Relaxed structures: Ga6P5As

In Ga6P5As, one P atom in 15 (site 1 of 5) was replaced by Ge or Se. All runs used one cell of 36 atoms, in which the atoms and the lattice relaxed.

Ga6P5As (P3m1), relaxed in PBEsol (Quantum ESPRESSO):
{"group": "P3m1", "cell": {"a": 3.87, "c": 18.957}, "sites": [["As", "1c", "2/3", "1/3", 0.2913], ["Ga", "1a", 0, 0, 0.5025], ["Ga", "1a", 0, 0, 0.9974], ["Ga", "1b", "1/3", "2/3", 0.3378], ["Ga", "1b", "1/3", "2/3", 0.8325], ["Ga", "1c", "2/3", "1/3", 0.1623], ["Ga", "1c", "2/3", "1/3", 0.6675], ["P", "1a", 0, 0, 0.1217], ["P", "1a", 0, 0, 0.6267], ["P", "1b", "1/3", "2/3", 0.4617], ["P", "1b", "1/3", "2/3", 0.9567], ["P", "1c", "2/3", "1/3", 0.7917]]}

Ge substituting for P (site 1 of 5) in Ga6P5As (P3m1), 1 in 15, relaxed in PBEsol (Quantum ESPRESSO):
{"group": "P31m", "cell": {"a": 6.722, "c": 18.979}, "sites": [["As", "3c", 0, 0.6679, 0.2908], ["Ga", "1a", 0, 0, 0.5004], ["Ga", "1a", 0, 0, 0.9977], ["Ga", "2b", "1/3", "2/3", 0.5027], ["Ga", "2b", "1/3", "2/3", 0.9973], ["Ga", "3c", 0, 0.3321, 0.8328], ["Ga", "3c", 0, 0.3351, 0.3373], ["Ga", "3c", 0, 0.6619, 0.6679], ["Ga", "3c", 0, 0.6667, 0.162], ["Ge", "1a", 0, 0, 0.6269], ["P", "1a", 0, 0, 0.122], ["P", "2b", "1/3", "2/3", 0.1218], ["P", "2b", "1/3", "2/3", 0.6273], ["P", "3c", 0, 0.3327, 0.9574], ["P", "3c", 0, 0.3345, 0.4606], ["P", "3c", 0, 0.6645, 0.7928]]}

Se substituting for P (site 1 of 5) in Ga6P5As (P3m1), 1 in 15, relaxed in PBEsol (Quantum ESPRESSO):
{"group": "P31m", "cell": {"a": 6.745, "c": 18.994}, "sites": [["As", "3c", 0, 0.3328, 0.2909], ["Ga", "1a", 0, 0, 0.4941], ["Ga", "1a", 0, 0, 0.9978], ["Ga", "2b", "1/3", "2/3", 0.5007], ["Ga", "2b", "1/3", "2/3", 0.9977], ["Ga", "3c", 0, 0.3333, 0.1615], ["Ga", "3c", 0, 0.3544, 0.6712], ["Ga", "3c", 0, 0.6659, 0.8337], ["Ga", "3c", 0, 0.6659, 0.3365], ["P", "1a", 0, 0, 0.1218], ["P", "2b", "1/3", "2/3", 0.1218], ["P", "2b", "1/3", "2/3", 0.6255], ["P", "3c", 0, 0.333, 0.7937], ["P", "3c", 0, 0.6643, 0.461], ["P", "3c", 0, 0.6669, 0.9575], ["Se", "1a", 0, 0, 0.6273]]}
